Relaxed structures: GaAl6

Films of GaAl6 with (100) faces were cut to different thicknesses. Each has the bulk's composition, and bare surfaces. Indices refer to the conventional cell of the ordered crystal (C2/m). On the cubic axes of the simpler crystal in which Al and Ga aren't told apart, (100) is of the type {221}. The in-plane lattice was held at the bulk's, and all atoms relaxed.

GaAl6 (C2/m), relaxed in PBEsol (GPAW):
{"group": "C2/m", "cell": {"a": 9.439, "b": 2.859, "c": 8.559, "beta": 95.49}, "sites": [["Al", "4i", 0.0708, 0, 0.2885], ["Al", "4i", 0.1435, 0.5, 0.5716], ["Al", "4i", 0.2162, 0, 0.8559], ["Ga", "2b", 0, 0.5, 0]]}

The (100) surface of GaAl6 (C2/m), 4.7 Å film, relaxed in PBEsol (GPAW):
7
Lattice="8.5579 0 0 0 2.8601 0 0 0 17.0422" pbc="T T F"
Al 7.421 1.43 6.62
Al 5.131 0 7.185
Al 2.817 1.43 7.743
Ga 0.453 0 8.521
Al 6.647 1.43 9.299
Al 4.334 0 9.857
Al 2.044 1.43 10.422

The (100) surface of GaAl6 (C2/m), 9.4 Å film, relaxed in PBEsol (GPAW):
14
Lattice="8.5579 0 0 0 2.8601 0 0 0 21.728" pbc="T T F"
Al 7.472 1.43 6.532
Al 5.175 0 7.245
Al 2.877 1.43 7.903
Ga 0.529 0 8.38
Al 6.674 1.43 9.212
Al 4.265 0 9.901
Al 1.852 1.43 10.568
Al 8.066 0 11.16
Al 5.653 1.43 11.827
Al 3.244 0 12.516
Ga 0.831 1.43 13.348
Al 7.041 0 13.825
Al 4.743 1.43 14.483
Al 2.446 0 15.196

The (100) surface of GaAl6 (C2/m), 14.1 Å film, relaxed in PBEsol (GPAW):
21
Lattice="8.5579 0 0 0 2.8601 0 0 0 26.4137" pbc="T T F"
Al 7.396 1.43 6.594
Al 5.096 0 7.219
Al 2.822 1.43 7.84
Ga 0.501 0 8.358
Al 6.585 1.43 9.224
Al 4.209 0 9.896
Al 1.842 1.43 10.506
Al 8.049 0 11.134
Al 5.659 1.43 11.89
Al 3.284 0 12.547
Ga 0.907 1.43 13.207
Al 7.087 0 13.867
Al 4.712 1.43 14.524
Al 2.321 0 15.28
Al 8.529 1.43 15.908
Al 6.162 0 16.518
Al 3.786 1.43 17.19
Ga 1.312 0 18.055
Al 7.549 1.43 18.573
Al 5.275 0 19.194
Al 2.975 1.43 19.82
